Relaxed structures: Pt3Al

In Pt3Al, one Al atom in 8 was replaced by Mn, Fe or Co. All runs used one cell of 32 atoms, in which the atoms and the lattice relaxed.

Mn substituting for Al in Pt3Al (I4/mcm), 1 in 8, spin-polarized, relaxed in r2SCAN (doubtful: the cell's symmetry or starting geometry may have kept it from a lower structure):
{"group": "I4/mmm", "cell": {"a": 7.78, "c": 15.595}, "sites": [["Al", "2b", 0, 0, 0.5], ["Al", "4c", 0, 0.5, 0], ["Al", "4d", 0, 0.5, 0.25], ["Al", "4e", 0, 0, 0.2481], ["Mn", "2a", 0, 0, 0], ["Pt", "8f", 0.25, 0.25, 0.25], ["Pt", "8h", 0.2482, 0.2482, 0.5], ["Pt", "16n", 0, 0.2492, 0.3745], ["Pt", "16n", 0, 0.2518, 0.1254]]}

Mn substituting for Al in Pt3Al (I4/mcm), 1 in 8, spin-polarized, relaxed in PBEsol (doubtful: the cell's symmetry or starting geometry may have kept it from a lower structure):
{"group": "I4/mmm", "cell": {"a": 7.745, "c": 15.511}, "sites": [["Al", "2b", 0, 0, 0.5], ["Al", "4c", 0, 0.5, 0], ["Al", "4d", 0, 0.5, 0.25], ["Al", "4e", 0, 0, 0.2491], ["Mn", "2a", 0, 0, 0], ["Pt", "8f", 0.25, 0.25, 0.25], ["Pt", "8h", 0.2497, 0.2497, 0.5], ["Pt", "16n", 0, 0.2497, 0.3748], ["Pt", "16n", 0, 0.2505, 0.125]]}

Mn substituting for Al in Pt3Al (I4/mcm), 1 in 8, spin-polarized, relaxed in HSE06 (doubtful):
{"group": "I4/mmm", "cell": {"a": 7.766, "c": 15.555}, "sites": [["Al", "2b", 0, 0, 0.5], ["Al", "4c", 0, 0.5, 0], ["Al", "4d", 0, 0.5, 0.25], ["Al", "4e", 0, 0, 0.2474], ["Mn", "2a", 0, 0, 0], ["Pt", "8f", 0.25, 0.25, 0.25], ["Pt", "8h", 0.2473, 0.2473, 0.5], ["Pt", "16n", 0, 0.2488, 0.3743], ["Pt", "16n", 0, 0.2528, 0.1257]]}

Fe substituting for Al in Pt3Al (I4/mcm), 1 in 8, spin-polarized, relaxed in r2SCAN:
{"group": "I-4m2", "cell": {"a": 7.749, "c": 15.715}, "sites": [["Al", "2a", 0, 0, 0], ["Al", "2c", 0, 0.5, 0.25], ["Al", "2d", 0, 0.5, 0.75], ["Al", "4e", 0, 0, 0.2501], ["Al", "4f", 0, 0.5, 0], ["Fe", "2b", 0, 0, 0.5], ["Pt", "8g", 0.2496, 0.2496, 0.5], ["Pt", "8h", 0.2487, 0.2513, 0.75], ["Pt", "8i", 0, 0.2152, 0.8754], ["Pt", "8i", 0, 0.2172, 0.374], ["Pt", "8i", 0, 0.2828, 0.6243], ["Pt", "8i", 0, 0.2846, 0.1254]]}

Fe substituting for Al in Pt3Al (I4/mcm), 1 in 8, spin-polarized, relaxed in PBEsol:
{"group": "I-4m2", "cell": {"a": 7.729, "c": 15.566}, "sites": [["Al", "2a", 0, 0, 0], ["Al", "2c", 0, 0.5, 0.25], ["Al", "2d", 0, 0.5, 0.75], ["Al", "4e", 0, 0, 0.25], ["Al", "4f", 0, 0.5, 0.5001], ["Fe", "2b", 0, 0, 0.5], ["Pt", "8g", 0.2489, 0.2489, 0.5], ["Pt", "8h", 0.2492, 0.2508, 0.75], ["Pt", "8i", 0, 0.2269, 0.8755], ["Pt", "8i", 0, 0.2278, 0.3747], ["Pt", "8i", 0, 0.271, 0.6243], ["Pt", "8i", 0, 0.2731, 0.1252]]}

Fe substituting for Al in Pt3Al (I4/mcm), 1 in 8, spin-polarized, relaxed in HSE06:
{"group": "I-4m2", "cell": {"a": 7.733, "c": 15.656}, "sites": [["Al", "2a", 0, 0, 0], ["Al", "2c", 0, 0.5, 0.25], ["Al", "2d", 0, 0.5, 0.75], ["Al", "4e", 0, 0, 0.2502], ["Al", "4f", 0, 0.5, 0], ["Fe", "2b", 0, 0, 0.5], ["Pt", "8g", 0.25, 0.25, 0], ["Pt", "8h", 0.249, 0.251, 0.75], ["Pt", "8i", 0, 0.2163, 0.8752], ["Pt", "8i", 0, 0.2185, 0.374], ["Pt", "8i", 0, 0.2822, 0.6244], ["Pt", "8i", 0, 0.2834, 0.1254]]}

Co substituting for Al in Pt3Al (I4/mcm), 1 in 8, spin-polarized, relaxed in r2SCAN:
{"group": "I-4m2", "cell": {"a": 7.743, "c": 15.723}, "sites": [["Al", "2a", 0, 0, 0], ["Al", "2c", 0, 0.5, 0.25], ["Al", "2d", 0, 0.5, 0.75], ["Al", "4e", 0, 0, 0.2506], ["Al", "4f", 0, 0.5, 0.0001], ["Co", "2b", 0, 0, 0.5], ["Pt", "8g", 0.249, 0.249, 0], ["Pt", "8h", 0.2491, 0.2509, 0.75], ["Pt", "8i", 0, 0.2137, 0.8749], ["Pt", "8i", 0, 0.2153, 0.3746], ["Pt", "8i", 0, 0.2841, 0.6241], ["Pt", "8i", 0, 0.2862, 0.1255]]}

Co substituting for Al in Pt3Al (I4/mcm), 1 in 8, spin-polarized, relaxed in PBEsol:
{"group": "I-4m2", "cell": {"a": 7.721, "c": 15.581}, "sites": [["Al", "2a", 0, 0, 0], ["Al", "2c", 0, 0.5, 0.25], ["Al", "2d", 0, 0.5, 0.75], ["Al", "4e", 0, 0, 0.25], ["Al", "4f", 0, 0.5, 0.5002], ["Co", "2b", 0, 0, 0.5], ["Pt", "8g", 0.248, 0.248, 0.5], ["Pt", "8h", 0.2494, 0.2506, 0.75], ["Pt", "8i", 0, 0.2243, 0.8757], ["Pt", "8i", 0, 0.2248, 0.3749], ["Pt", "8i", 0, 0.2738, 0.6245], ["Pt", "8i", 0, 0.2757, 0.1251]]}

Co substituting for Al in Pt3Al (I4/mcm), 1 in 8, spin-polarized, relaxed in HSE06:
{"group": "I-4m2", "cell": {"a": 7.728, "c": 15.663}, "sites": [["Al", "2a", 0, 0, 0], ["Al", "2c", 0, 0.5, 0.25], ["Al", "2d", 0, 0.5, 0.75], ["Al", "4e", 0, 0, 0.2505], ["Al", "4f", 0, 0.5, 0.0001], ["Co", "2b", 0, 0, 0.5], ["Pt", "8g", 0.2491, 0.2491, 0], ["Pt", "8h", 0.2492, 0.2508, 0.75], ["Pt", "8i", 0, 0.2144, 0.875], ["Pt", "8i", 0, 0.2152, 0.3748], ["Pt", "8i", 0, 0.2844, 0.6244], ["Pt", "8i", 0, 0.2856, 0.1255]]}
